Relaxed structures: Be2Zn2STe3

Hydrostatic pressure was applied to Be2Zn2STe3. The atoms and the lattice relaxed at each pressure.

Be2Zn2STe3 (Pmm2), relaxed in PBEsol+U (VASP):
{"group": "Pmm2", "cell": {"a": 3.977, "b": 3.997, "c": 11.271}, "sites": [["Be", "1a", 0, 0, 0.4827], ["Be", "1d", 0.5, 0.5, 0.2348], ["S", "1b", 0, 0.5, 0.1437], ["Te", "1b", 0, 0.5, 0.6051], ["Te", "1c", 0.5, 0, 0.3586], ["Te", "1c", 0.5, 0, 0.891], ["Zn", "1a", 0, 0, 0.0348], ["Zn", "1d", 0.5, 0.5, 0.7494]]}

Be2Zn2STe3 (Pmm2), at 0.5 GPa, relaxed in HSE06 (VASP):
{"group": "Pmm2", "cell": {"a": 3.999, "b": 4.028, "c": 11.41}, "sites": [["Be", "1a", 0, 0, 0.4812], ["Be", "1d", 0.5, 0.5, 0.2381], ["S", "1b", 0, 0.5, 0.1482], ["Te", "1b", 0, 0.5, 0.601], ["Te", "1c", 0.5, 0, 0.3593], ["Te", "1c", 0.5, 0, 0.8899], ["Zn", "1a", 0, 0, 0.0354], ["Zn", "1d", 0.5, 0.5, 0.747]]}

Be2Zn2STe3 (Pmm2), at 0.5 GPa, relaxed in PBEsol (GPAW):
{"group": "Pmm2", "cell": {"a": 3.979, "b": 4.002, "c": 11.284}, "sites": [["Be", "1a", 0, 0, 0.4821], ["Be", "1d", 0.5, 0.5, 0.2362], ["S", "1b", 0, 0.5, 0.1465], ["Te", "1b", 0, 0.5, 0.6033], ["Te", "1c", 0.5, 0, 0.359], ["Te", "1c", 0.5, 0, 0.8902], ["Zn", "1a", 0, 0, 0.0345], ["Zn", "1d", 0.5, 0.5, 0.7481]]}

Be2Zn2STe3 (Pmm2), at 0.5 GPa, relaxed in r2SCAN (VASP):
{"group": "Pmm2", "cell": {"a": 4.012, "b": 4.037, "c": 11.386}, "sites": [["Be", "1a", 0, 0, 0.4822], ["Be", "1d", 0.5, 0.5, 0.2365], ["S", "1b", 0, 0.5, 0.1458], ["Te", "1b", 0, 0.5, 0.6037], ["Te", "1c", 0.5, 0, 0.3589], ["Te", "1c", 0.5, 0, 0.8902], ["Zn", "1a", 0, 0, 0.0341], ["Zn", "1d", 0.5, 0.5, 0.7485]]}

Be2Zn2STe3 (Pmm2), at 1 GPa, relaxed in HSE06 (VASP):
{"group": "Pmm2", "cell": {"a": 3.991, "b": 4.02, "c": 11.388}, "sites": [["Be", "1a", 0, 0, 0.4812], ["Be", "1d", 0.5, 0.5, 0.238], ["S", "1b", 0, 0.5, 0.1481], ["Te", "1b", 0, 0.5, 0.6011], ["Te", "1c", 0.5, 0, 0.3593], ["Te", "1c", 0.5, 0, 0.8899], ["Zn", "1a", 0, 0, 0.0353], ["Zn", "1d", 0.5, 0.5, 0.7471]]}

Be2Zn2STe3 (Pmm2), at 1 GPa, relaxed in PBEsol (GPAW):
{"group": "Pmm2", "cell": {"a": 3.968, "b": 3.992, "c": 11.254}, "sites": [["Be", "1a", 0, 0, 0.4821], ["Be", "1d", 0.5, 0.5, 0.2361], ["S", "1b", 0, 0.5, 0.1466], ["Te", "1b", 0, 0.5, 0.6032], ["Te", "1c", 0.5, 0, 0.3589], ["Te", "1c", 0.5, 0, 0.8902], ["Zn", "1a", 0, 0, 0.0347], ["Zn", "1d", 0.5, 0.5, 0.7481]]}

Be2Zn2STe3 (Pmm2), at 1 GPa, relaxed in r2SCAN (VASP):
{"group": "Pmm2", "cell": {"a": 4.002, "b": 4.027, "c": 11.353}, "sites": [["Be", "1a", 0, 0, 0.4821], ["Be", "1d", 0.5, 0.5, 0.2364], ["S", "1b", 0, 0.5, 0.146], ["Te", "1b", 0, 0.5, 0.6035], ["Te", "1c", 0.5, 0, 0.3589], ["Te", "1c", 0.5, 0, 0.8903], ["Zn", "1a", 0, 0, 0.0344], ["Zn", "1d", 0.5, 0.5, 0.7484]]}

Be2Zn2STe3 (Pmm2), at 1.5 GPa, relaxed in HSE06 (VASP):
{"group": "Pmm2", "cell": {"a": 3.982, "b": 4.011, "c": 11.36}, "sites": [["Be", "1a", 0, 0, 0.4812], ["Be", "1d", 0.5, 0.5, 0.2379], ["S", "1b", 0, 0.5, 0.1483], ["Te", "1b", 0, 0.5, 0.601], ["Te", "1c", 0.5, 0, 0.3592], ["Te", "1c", 0.5, 0, 0.89], ["Zn", "1a", 0, 0, 0.0354], ["Zn", "1d", 0.5, 0.5, 0.747]]}

Be2Zn2STe3 (Pmm2), at 1.5 GPa, relaxed in PBEsol (GPAW):
{"group": "Pmm2", "cell": {"a": 3.959, "b": 3.982, "c": 11.225}, "sites": [["Be", "1a", 0, 0, 0.482], ["Be", "1d", 0.5, 0.5, 0.236], ["S", "1b", 0, 0.5, 0.1467], ["Te", "1b", 0, 0.5, 0.6031], ["Te", "1c", 0.5, 0, 0.3589], ["Te", "1c", 0.5, 0, 0.8903], ["Zn", "1a", 0, 0, 0.0349], ["Zn", "1d", 0.5, 0.5, 0.7481]]}

Be2Zn2STe3 (Pmm2), at 1.5 GPa, relaxed in r2SCAN (VASP):
{"group": "Pmm2", "cell": {"a": 3.992, "b": 4.017, "c": 11.322}, "sites": [["Be", "1a", 0, 0, 0.482], ["Be", "1d", 0.5, 0.5, 0.2363], ["S", "1b", 0, 0.5, 0.1462], ["Te", "1b", 0, 0.5, 0.6034], ["Te", "1c", 0.5, 0, 0.3588], ["Te", "1c", 0.5, 0, 0.8903], ["Zn", "1a", 0, 0, 0.0347], ["Zn", "1d", 0.5, 0.5, 0.7483]]}

Be2Zn2STe3 (Pmm2), at 2 GPa, relaxed in HSE06 (VASP):
{"group": "Pmm2", "cell": {"a": 3.971, "b": 4.0, "c": 11.33}, "sites": [["Be", "1a", 0, 0, 0.4811], ["Be", "1d", 0.5, 0.5, 0.2378], ["S", "1b", 0, 0.5, 0.1484], ["Te", "1b", 0, 0.5, 0.6009], ["Te", "1c", 0.5, 0, 0.3592], ["Te", "1c", 0.5, 0, 0.89], ["Zn", "1a", 0, 0, 0.0356], ["Zn", "1d", 0.5, 0.5, 0.747]]}

Be2Zn2STe3 (Pmm2), at 2 GPa, relaxed in PBEsol (GPAW):
{"group": "Pmm2", "cell": {"a": 3.949, "b": 3.972, "c": 11.197}, "sites": [["Be", "1a", 0, 0, 0.4819], ["Be", "1d", 0.5, 0.5, 0.2359], ["S", "1b", 0, 0.5, 0.1469], ["Te", "1b", 0, 0.5, 0.603], ["Te", "1c", 0.5, 0, 0.3588], ["Te", "1c", 0.5, 0, 0.8903], ["Zn", "1a", 0, 0, 0.0351], ["Zn", "1d", 0.5, 0.5, 0.7481]]}

Be2Zn2STe3 (Pmm2), at 2 GPa, relaxed in r2SCAN (VASP):
{"group": "Pmm2", "cell": {"a": 3.982, "b": 4.008, "c": 11.292}, "sites": [["Be", "1a", 0, 0, 0.482], ["Be", "1d", 0.5, 0.5, 0.2362], ["S", "1b", 0, 0.5, 0.1463], ["Te", "1b", 0, 0.5, 0.6032], ["Te", "1c", 0.5, 0, 0.3587], ["Te", "1c", 0.5, 0, 0.8904], ["Zn", "1a", 0, 0, 0.0349], ["Zn", "1d", 0.5, 0.5, 0.7482]]}

Be2Zn2STe3 (Pmm2), at 2 GPa, relaxed in PBEsol+U (VASP):
{"group": "Pmm2", "cell": {"a": 3.936, "b": 3.957, "c": 11.152}, "sites": [["Be", "1a", 0, 0, 0.4824], ["Be", "1d", 0.5, 0.5, 0.2343], ["S", "1b", 0, 0.5, 0.1441], ["Te", "1b", 0, 0.5, 0.6048], ["Te", "1c", 0.5, 0, 0.3584], ["Te", "1c", 0.5, 0, 0.8912], ["Zn", "1a", 0, 0, 0.0354], ["Zn", "1d", 0.5, 0.5, 0.7494]]}
